Computed properties of ReMoW2S8 (Imm2)

ReMoW2S8 was built from MoS2 (P63/mmc) by replacing 75% of the Mo by W in an ordered pattern, then replacing 33.3% of the W by Re in an ordered pattern.

How was it computed?
Structure relaxed by PBE+D3(BJ) in the program VASP.

Computing times, on virtual CPUs of a shared server
Method | k-points | One run
PBE+D3(BJ) (VASP) | 10×10×10 | 14 min on 16 CPUs
r2SCAN+rVV10 (VASP) | 10×10×10 | 9.4 min on 12 CPUs
One run is the wall time to compute the 12-atom cell from scratch, at fixed geometry with those k-points, plus any analysis of its bands, orbitals and charges, which differs between methods.

The density of states is a broadened average over interpolated bands, and can be 20% or more from the value at the Fermi level itself. The formation energy's elemental references include the S8 molecule.

Where are the atoms?
{"space_group": "Imm2 (No. 44)", "abc_angstrom": [3.138, 24.199, 5.462], "angles": [90, 90, 90], "sites": [["S", "4d", 0, 0.1847, 0.3328], ["S", "4d", 0, 0.3152, 0.3335], ["S", "4d", 0, 0.4376, 0.6657], ["S", "4d", 0, 0.0672, 0.6681], ["Re", "2a", 0, 0, 0.3525], ["Mo", "2b", 0, 0.5, 0.3151], ["W", "4d", 0, 0.2499, 0.6661]]}

What does the calculation predict?
Method | Formation energy (eV/atom) | Volume per atom (Å³) | Density of states within 0.4 eV of E_F (states/eV per atom)
PBE+D3(BJ) | −0.823 | 17.28 | 0.23

It has no band gap in PBE+D3(BJ), and the states at the Fermi level are mainly Re d, Mo d and S p.